Monoclinic TaTiCo2 from first principles

This crystal was derived from TaNbCo2 (P21/m) by replacing Nb by Ti.

The geometry is from r2SCAN (VASP, 500 eV cutoff) under symmetry constraints. Values from PBEsol (VASP) and the machine-learned potential MACE-MPA-0 follow a separate relaxation.

Computing times, on virtual CPUs of a shared Intel Xeon server
Method | k-points | One run
r2SCAN (VASP) | 8×10×7 | not given
r2SCAN (GPAW) | 8×10×7 | 11 min on 8 CPUs
PBEsol (VASP) | 8×10×7 | not given
MACE-MPA-0 | n/a | 1 s on 1 CPU
One run is the wall time to compute the 8-atom cell from scratch, at fixed geometry with those k-points, plus any analysis of its bands, orbitals and charges, which differs between methods.

The properties listed below are for a state with no moment on Co. The density of states is a broadened average over interpolated bands, and can be 20% or more from the value at the Fermi level itself.

The crystal is monoclinic (P21/m). Its primitive cell in POSCAR format:
TaTiCo2
1.0
4.9834 0 -0.06
0 4.0171 0
-1.9277 0 5.4463
Co Ti Ta
4 2 2
Direct
0.6773 0.75 0.2987
0.3227 0.25 0.7013
0.6817 0.75 0.8055
0.3183 0.25 0.1945
0.2183 0.75 0.9202
0.7817 0.25 0.0798
0.2147 0.75 0.4193
0.7853 0.25 0.5807

Formation energy (eV/atom): r2SCAN gives −0.204, PBEsol gives −0.318, MACE-MPA-0 gives −0.294
Volume per atom (Å³): r2SCAN gives 13.57, PBEsol gives 13.34, MACE-MPA-0 gives 13.78
Bulk modulus (GPa): MACE-MPA-0 gives 179
Density of states at E_F (states/eV per atom): r2SCAN gives 0.71, PBEsol gives 0.79

It has no band gap in r2SCAN, and the states at the Fermi level are mainly Co d and Ti d.

At 0 K, MACE-MPA-0 finds a vibration that is very soft or unstable.